Relaxed structures: MgCd2Hg2Te5

In MgCd2Hg2Te5, every Te atom was replaced by S or Se. Each began in the structure of MgCd2Hg2Te5, and the atoms and the lattice relaxed within its symmetry.

MgCd2Hg2S5 (C2/m), unstable to distortion according to a learned potential, relaxed in PBEsol (VASP):
{"group": "C2/m", "cell": {"a": 12.618, "b": 3.786, "c": 9.359, "beta": 118.32}, "sites": [["Cd", "4i", 0.1972, 0, 0.3041], ["Hg", "4i", 0.1015, 0.5, 0.8977], ["Mg", "2c", 0, 0, 0.5], ["S", "2a", 0, 0, 0], ["S", "4i", 0.1009, 0.5, 0.4108], ["S", "4i", 0.1932, 0, 0.7876]]}

MgCd2Hg2Se5 (C2/m), unstable to distortion according to a learned potential, relaxed in PBEsol (VASP):
{"group": "C2/m", "cell": {"a": 13.183, "b": 3.946, "c": 9.746, "beta": 118.11}, "sites": [["Cd", "4i", 0.1976, 0, 0.3039], ["Hg", "4i", 0.1009, 0.5, 0.8978], ["Mg", "2c", 0, 0, 0.5], ["Se", "2a", 0, 0, 0], ["Se", "4i", 0.1026, 0.5, 0.4114], ["Se", "4i", 0.192, 0, 0.7875]]}
